Computed properties of Na6SbPTe8 (Amm2)

The starting structure is that of Na3PSe4 (I-43m), with half of the P replaced by Sb and Se replaced by Te in one ordered arrangement.

The geometry is from r2SCAN (VASP, 520 eV cutoff) under symmetry constraints. Single-point runs followed with the hybrid HSE06 (VASP). Values from PBE (VASP) follow a separate relaxation.

Computing times, on virtual CPUs of a shared server
Method | k-points | One run
r2SCAN (VASP) | 2×4×4 | not given
r2SCAN (GPAW) | 2×4×4 | 7.5 min on 8 CPUs
PBE (VASP) | 2×4×4 | not given
rSCAN (GPAW) | 2×4×4 | 10 min on 8 CPUs
HSE06 (VASP) | 1×2×2 | not given
One run is the wall time to compute the 16-atom cell from scratch, at fixed geometry with those k-points, plus any analysis of its bands, orbitals and charges, which differs between methods.

Spin-orbit coupling is left out of the properties listed below, though the crystal holds Te. The formation energy's elemental references include orthorhombic P.

The crystal is orthorhombic (Amm2). Its primitive cell in POSCAR format:
Na6SbPTe8
1.0
11.338 0 0
0 5.6182 3.981
0 -5.6182 3.981
Na P Sb Te
6 1 1 8
Direct
0 0.5118 0.5118
0.2532 0.2384 0.7527
0.2532 0.7527 0.2384
0.5 0.9881 0.9881
0.7468 0.7527 0.2384
0.7468 0.2384 0.7527
0 0.013 0.013
0.5 0.4933 0.4933
0.1776 0.1935 0.1935
0 0.6539 0.0147
0 0.0147 0.6539
0.3001 0.6877 0.6877
0.6999 0.6877 0.6877
0.5 0.0942 0.4863
0.5 0.4863 0.0942
0.8224 0.1935 0.1935

Sb has 4 Te at 2.73 to 2.74 Å.

At 0 K, the machine-learned potential PET-OMat-S finds no imaginary vibration in a supercell of 64 atoms.

Property | r2SCAN | HSE06 | PBE
Band gap (eV) | 0.00 | 0.44 | 0.00
Formation energy (eV/atom) | −0.637 | n/a | −0.503
Volume per atom (Å³) | 31.70 | n/a | 32.06

It has no band gap in r2SCAN. Local-orbital PBE in the program CP2K has no result, as it failed a test of convergence.